Crystal record: Ba2LiScO4 (P4/mmm)

This crystal was derived from Ba2CuInO4 (P4/mmm) by replacing Cu by Li, then replacing In by Sc.

VASP relaxed the cell in PBEsol, with PBE PAW potentials (Li_sv, O, Sc_sv, Ba_sv), a 520 eV cutoff, Gaussian smearing of 0.1 eV. A copy was also relaxed with the machine-learned potential SevenNet-0.

Computing times, on virtual CPUs of a shared server
Method | k-points | One run
PBEsol (VASP) | 8×8×4 | 2.1 min on 1 CPU
SevenNet-0 | n/a | under 1 s on 1 CPU
One run is the wall time to compute the 8-atom cell from scratch, at fixed geometry with those k-points, plus any analysis of its bands, orbitals and charges, which differs between methods.

Property | PBEsol | SevenNet-0
Band gap (eV) | 1.80 | n/a
Formation energy (eV/atom) | −2.749 | −2.700
Volume per atom (Å³) | 16.89 | 17.75
Bulk modulus (GPa) | n/a | 67
Harmonic-mean electron mass (m_e) | 0.502 | n/a
Harmonic-mean hole mass (m_e) | 0.93 | n/a

In PBEsol the gap is indirect; the valence edge is mainly O p; the conduction edge is mainly O p, Ba d and Ba s.

At 0 K, SevenNet-0 finds it unstable, with imaginary vibration in a supercell of 32 atoms (down to 59i cm⁻¹).

The crystal is tetragonal (P4/mmm). Its primitive cell in POSCAR format:
Ba2LiScO4
1.0
4.1087 0 0
0 4.1087 0
0 0 8.0018
O Li Sc Ba
4 1 1 2
Direct
0 0.5 0
0.5 0 0
0 0 0.7213
0 0 0.2787
0 0 0.5
0 0 0
0.5 0.5 0.7726
0.5 0.5 0.2274

Ba has 8 O at 2.74 to 2.93 Å; Sc has 6 O at 2.05 to 2.23 Å.